Relaxed structures: Mg3ZnO4

Biaxial strain was applied to Mg3ZnO4 in the (001) plane. Positive strain is tensile. Indices refer to the conventional cell of the ordered crystal (Cmmm). On the cubic axes of the simpler crystal in which Mg and Zn aren't told apart, (001) is of the type {110}. The atoms and the rest of the lattice relaxed, so that the only stress is the imposed one.

Mg3ZnO4 (Cmmm), -1.2% biaxial strain in the (001) plane, relaxed in PBEsol (VASP):
{"group": "Cmmm", "cell": {"a": 5.899, "b": 8.349, "c": 3.012}, "sites": [["Mg", "2c", 0, 0.5, 0.5], ["Mg", "4e", 0.25, 0.25, 0], ["O", "4g", 0.2446, 0.5, 0], ["O", "4j", 0, 0.2526, 0.5], ["Zn", "2d", 0, 0, 0.5]]}

Mg3ZnO4 (Cmmm), +1.2% biaxial strain in the (001) plane, relaxed in PBEsol (VASP):
{"group": "Cmmm", "cell": {"a": 6.042, "b": 8.552, "c": 2.974}, "sites": [["Mg", "2c", 0, 0.5, 0.5], ["Mg", "4e", 0.25, 0.25, 0], ["O", "4g", 0.2453, 0.5, 0], ["O", "4j", 0, 0.2532, 0.5], ["Zn", "2d", 0, 0, 0.5]]}

Mg3ZnO4 (Cmmm), +2.4% biaxial strain in the (001) plane, relaxed in PBEsol (VASP):
{"group": "Cmmm", "cell": {"a": 6.114, "b": 8.653, "c": 2.957}, "sites": [["Mg", "2c", 0, 0.5, 0.5], ["Mg", "4e", 0.25, 0.25, 0], ["O", "4g", 0.2457, 0.5, 0], ["O", "4j", 0, 0.2535, 0.5], ["Zn", "2d", 0, 0, 0.5]]}

Mg3ZnO4 (Cmmm), +2.4% biaxial strain in the (001) plane, other dimensions held, relaxed in PBEsol (VASP):
{"group": "Cmmm", "cell": {"a": 6.114, "b": 8.653, "c": 2.992}, "sites": [["Mg", "2c", 0, 0.5, 0.5], ["Mg", "4e", 0.25, 0.25, 0], ["O", "4g", 0.2457, 0.5, 0], ["O", "4j", 0, 0.2532, 0.5], ["Zn", "2d", 0, 0, 0.5]]}
